Relaxed structures: HgZn4S5

The amount of Cl in HgZn4S5 was varied, by putting it in place of one S atom (site 3 of 5) in cells of 30 and 10 atoms. In each cell the atoms and the lattice relaxed.

Cl substituting for S (site 3 of 5) in HgZn4S5 (R3m), 6.67% Cl, relaxed in PBEsol (VASP):
30
Lattice="5.7894 -3.3425 0.0009 5.7862 3.3369 0.0005 -1.9279 1.1131 16.1305" pbc="T T T"
Zn 0.003 -0.002 0.181
Zn 3.861 -0.002 0.182
Zn 7.718 -0.006 0.182
S -0.001 0 2.532
S 3.858 -0.003 2.533
S 7.717 -0.003 2.533
Zn 3.861 -2.229 3.246
Zn 1.929 1.114 3.244
Zn 5.786 1.109 3.244
S 3.863 -2.23 5.605
S 1.928 1.118 5.603
S 5.782 1.109 5.603
Zn 1.93 -1.114 6.218
Zn 5.789 -1.116 6.331
Zn 3.857 2.224 6.331
Cl 1.928 -1.113 8.671
S 5.787 -1.114 8.673
S 3.855 2.224 8.673
Zn 4.057 -2.342 9.613
Zn 5.577 0.994 9.622
Zn 1.925 1.353 9.621
S 3.802 -2.195 11.83
S 1.935 1.035 11.834
S 5.857 1.143 11.834
Hg 7.724 -0.102 13.059
Hg -0.079 0.046 13.058
Hg 3.947 0.041 13.059
S 0.002 -0.001 15.589
S 3.862 -0.003 15.588
S 7.72 -0.006 15.588

Cl substituting for S (site 3 of 5) in HgZn4S5 (R3m), 20% Cl, relaxed in PBEsol (VASP):
10
Lattice="-3.8673 0 0 1.9337 -3.3492 0 1.9337 1.1164 16.6305" pbc="T T T"
Zn 0 0 0.235
S 0 0 2.6
Zn 0 -2.233 3.285
S 0 -2.233 5.656
Zn -1.934 -1.116 6.296
Cl 1.934 -1.116 8.696
Zn 0 -2.233 10.082
S 0 -2.233 12.368
Hg 0 0 13.602
S 0 0 16.176
